Relaxed structures: Zr3TiWSi3

In Zr3TiWSi3, one Zr atom in 12 was replaced by Sc or Hf. All runs used one cell of 32 atoms, in which the atoms and the lattice relaxed.

Sc substituting for Zr in Zr3TiWSi3 (P-6c2), 1 in 12, relaxed in r2SCAN:
32
Lattice="7.7573 -0.0025 0 -3.8808 6.7114 0 0 0 10.5702" pbc="T T T"
W 3.876 6.705 -0.001
Zr 4.872 0.54 1.321
Si -0.779 2.232 1.321
Sc 1.92 2.226 1.321
Zr 4.857 3.926 1.321
Si 2.336 4.889 1.321
Si -1.552 6.29 1.321
Ti -0.005 4.473 2.645
W 3.876 6.705 2.644
Zr 2.894 0.55 3.957
Si 0.794 2.233 3.959
Zr 5.844 2.23 3.957
Zr 2.902 3.936 3.96
Si -2.339 4.911 3.969
Si 1.544 6.278 3.968
W 7.756 -0.001 5.289
Ti -0.003 4.475 5.287
Zr 4.858 0.545 6.606
Si -0.794 2.237 6.606
Zr 1.913 2.231 6.606
Zr 4.846 3.933 6.606
Si 2.331 4.91 6.606
Si -1.55 6.276 6.606
W 7.756 -0.001 7.924
Ti -0.003 4.475 7.926
Si -2.339 4.911 9.244
Si 1.544 6.278 9.245
Zr 2.894 0.55 9.256
Si 0.794 2.233 9.254
Zr 5.844 2.23 9.255
Zr 2.902 3.936 9.252
Ti -0.005 4.473 10.567

Sc substituting for Zr in Zr3TiWSi3 (P-6c2), 1 in 12, relaxed in PBEsol:
32
Lattice="7.7039 -0.0026 0 -3.8542 6.6629 0 0 0 10.4939" pbc="T T T"
W 3.849 6.656 0
Zr 4.834 0.544 1.312
Si -0.767 2.218 1.312
Sc 1.916 2.209 1.312
Zr 4.819 3.889 1.312
Si 2.313 4.859 1.312
Si -1.543 6.238 1.312
Ti -0.005 4.442 2.626
W 3.849 6.656 2.624
Zr 2.879 0.555 3.929
Si 0.781 2.219 3.931
Zr 5.795 2.213 3.929
Zr 2.888 3.898 3.933
Si -2.317 4.88 3.94
Si 1.534 6.225 3.939
Ti -0.004 4.443 5.249
W 7.702 -0.002 5.25
Zr 4.819 0.551 6.559
Si -0.782 2.223 6.559
Zr 1.909 2.214 6.559
Zr 4.806 3.896 6.559
Si 2.309 4.879 6.559
Si -1.541 6.224 6.559
W 7.702 -0.002 7.867
Ti -0.004 4.443 7.869
Zr 2.879 0.555 9.188
Si 0.781 2.219 9.187
Zr 5.795 2.213 9.188
Zr 2.888 3.898 9.185
Si -2.317 4.88 9.178
Si 1.534 6.225 9.179
Ti -0.005 4.442 10.491

Sc substituting for Zr in Zr3TiWSi3 (P-6c2), 1 in 12, relaxed in r2SCAN+SOC:
32
Lattice="7.7566 -0.0022 0 -3.8802 6.7108 0 0 0 10.5699" pbc="T T T"
Zr 4.871 0.539 1.321
Si -0.78 2.232 1.321
Sc 1.92 2.226 1.321
Zr 4.858 3.926 1.321
Si 2.336 4.889 1.321
Si -1.551 6.29 1.321
Ti -0.004 4.473 2.645
W 3.875 6.705 2.644
Zr 2.893 0.549 3.957
Si 0.794 2.233 3.959
Zr 5.844 2.23 3.957
Zr 2.901 3.936 3.96
Si -2.338 4.91 3.968
Si 1.543 6.278 3.967
W 7.755 -0.001 5.288
Ti -0.003 4.475 5.287
Zr 4.858 0.545 6.606
Si -0.794 2.237 6.606
Zr 1.912 2.231 6.606
Zr 4.846 3.934 6.606
Si 2.331 4.909 6.606
Si -1.549 6.276 6.606
W 7.755 -0.001 7.924
Ti -0.003 4.475 7.926
Si -2.338 4.91 9.244
Si 1.543 6.278 9.245
Zr 2.893 0.549 9.256
Si 0.794 2.233 9.254
Zr 5.844 2.23 9.255
Zr 2.901 3.936 9.252
Ti -0.004 4.473 10.567
W 3.875 6.705 10.569

Sc substituting for Zr in Zr3TiWSi3 (P-6c2), 1 in 12, relaxed in HSE06:
32
Lattice="7.7364 -0.0022 0 -3.8701 6.6943 0 0 0 10.5376" pbc="T T T"
Zr 4.857 0.537 1.317
Si -0.782 2.229 1.317
Sc 1.914 2.221 1.317
Zr 4.847 3.916 1.317
Si 2.33 4.874 1.317
Si -1.545 6.275 1.317
Ti -0.003 4.461 2.638
W 3.865 6.689 2.636
Zr 2.886 0.546 3.944
Si 0.795 2.229 3.949
Zr 5.83 2.226 3.944
Zr 2.89 3.928 3.947
Si -2.333 4.894 3.956
Si 1.536 6.266 3.955
W 7.735 -0.001 5.273
Ti -0.003 4.464 5.271
Zr 4.845 0.541 6.586
Si -0.795 2.233 6.586
Zr 1.907 2.227 6.586
Zr 4.836 3.924 6.586
Si 2.326 4.893 6.586
Si -1.541 6.262 6.586
W 7.735 -0.001 7.899
Ti -0.003 4.464 7.901
Zr 2.886 0.546 9.228
Si 0.795 2.229 9.223
Zr 5.83 2.226 9.228
Zr 2.89 3.928 9.225
Si -2.333 4.894 9.216
Si 1.536 6.266 9.217
Ti -0.003 4.461 10.534
W 3.865 6.689 10.536

Hf substituting for Zr in Zr3TiWSi3 (P-6c2), 1 in 12, relaxed in r2SCAN:
32
Lattice="7.7616 -0.0015 0 -3.8821 6.7008 0 0 0 10.5577" pbc="T T T"
Ti -0.002 4.467 0.002
W -3.882 6.7 0.001
Zr 4.859 0.551 1.32
Si -0.788 2.233 1.32
Hf 1.904 2.225 1.32
Zr 4.847 3.919 1.32
Si 2.329 4.893 1.32
Si -1.551 6.274 1.32
Ti -0.002 4.467 2.638
W -3.882 6.7 2.638
Si 0.794 2.233 3.949
Zr 2.898 0.552 3.953
Zr 5.853 2.226 3.96
Zr 2.91 3.921 3.952
Si -2.336 4.905 3.96
Si 1.546 6.264 3.959
Ti 0 4.467 5.278
W -3.881 6.7 5.279
Zr 4.863 0.547 6.599
Si -0.793 2.233 6.599
Zr 1.913 2.225 6.599
Zr 4.849 3.924 6.599
Si 2.335 4.903 6.599
Si -1.547 6.264 6.599
Ti 0 4.467 7.919
W -3.881 6.7 7.918
Zr 2.898 0.552 9.244
Si 0.794 2.233 9.248
Zr 5.853 2.226 9.237
Zr 2.91 3.921 9.245
Si -2.336 4.905 9.237
Si 1.546 6.264 9.238

Hf substituting for Zr in Zr3TiWSi3 (P-6c2), 1 in 12, relaxed in PBEsol:
32
Lattice="7.7057 -0.0015 0 -3.8541 6.656 0 0 0 10.4841" pbc="T T T"
Ti -0.002 4.437 0.001
W -3.854 6.655 0.001
Zr 4.82 0.555 1.311
Si -0.777 2.221 1.311
Hf 1.904 2.21 1.311
Zr 4.807 3.886 1.311
Si 2.309 4.867 1.311
Si -1.541 6.223 1.311
Ti -0.002 4.437 2.62
W -3.854 6.655 2.62
Zr 2.881 0.556 3.925
Si 0.781 2.22 3.924
Zr 5.799 2.21 3.933
Zr 2.893 3.888 3.925
Si -2.314 4.876 3.932
Si 1.536 6.215 3.932
W 0.001 -0.001 5.242
Ti 0 4.437 5.242
Zr 4.824 0.552 6.553
Si -0.78 2.221 6.553
Zr 1.911 2.21 6.553
Zr 4.81 3.89 6.553
Si 2.313 4.875 6.553
Si -1.537 6.216 6.553
W 0.001 -0.001 7.863
Ti 0 4.437 7.863
Zr 2.881 0.556 9.18
Si 0.781 2.22 9.181
Zr 5.799 2.21 9.172
Zr 2.893 3.888 9.18
Si -2.314 4.876 9.173
Si 1.536 6.215 9.173

Hf substituting for Zr in Zr3TiWSi3 (P-6c2), 1 in 12, relaxed in r2SCAN+SOC:
32
Lattice="7.7611 -0.0017 0 -3.8821 6.6991 0 0 0 10.5576" pbc="T T T"
W 0.001 -0.001 0.002
Ti -0.002 4.466 0.002
Zr 4.859 0.551 1.32
Si -0.789 2.234 1.32
Hf 1.901 2.224 1.32
Zr 4.846 3.918 1.32
Si 2.329 4.891 1.32
Si -1.551 6.273 1.32
W 0.001 -0.001 2.638
Ti -0.002 4.466 2.637
Si 0.795 2.233 3.949
Zr 2.898 0.552 3.952
Zr 5.854 2.225 3.961
Zr 2.91 3.92 3.952
Si -2.335 4.903 3.96
Si 1.545 6.262 3.959
Ti 0 4.466 5.278
W -3.881 6.698 5.279
Zr 4.864 0.546 6.598
Si -0.793 2.233 6.598
Zr 1.912 2.225 6.598
Zr 4.849 3.923 6.598
Si 2.335 4.901 6.598
Si -1.546 6.263 6.598
Ti 0 4.466 7.919
W -3.881 6.698 7.918
Zr 2.898 0.552 9.245
Si 0.795 2.233 9.248
Zr 5.854 2.225 9.236
Zr 2.91 3.92 9.245
Si -2.335 4.903 9.237
Si 1.545 6.262 9.238

Hf substituting for Zr in Zr3TiWSi3 (P-6c2), 1 in 12, relaxed in HSE06:
32
Lattice="7.7417 -0.0016 0 -3.8722 6.6861 0 0 0 10.5258" pbc="T T T"
Ti -0.001 4.456 0.002
W -3.872 6.685 0.001
Zr 4.845 0.546 1.316
Si -0.793 2.23 1.316
Hf 1.903 2.223 1.316
Zr 4.837 3.911 1.316
Si 2.325 4.883 1.316
Si -1.543 6.258 1.316
Ti -0.001 4.456 2.63
W -3.872 6.685 2.63
Zr 2.891 0.548 3.942
Si 0.795 2.23 3.942
Zr 5.839 2.223 3.948
Zr 2.899 3.915 3.942
Si -2.33 4.89 3.948
Si 1.538 6.253 3.947
Ti -0.001 4.457 5.263
W -3.872 6.685 5.264
Zr 4.85 0.543 6.579
Si -0.795 2.23 6.579
Zr 1.906 2.222 6.579
Zr 4.838 3.915 6.579
Si 2.329 4.888 6.579
Si -1.54 6.253 6.579
Ti -0.001 4.457 7.895
W -3.872 6.685 7.894
Zr 2.891 0.548 9.215
Si 0.795 2.23 9.215
Zr 5.839 2.223 9.209
Zr 2.899 3.915 9.216
Si -2.33 4.89 9.209
Si 1.538 6.253 9.21
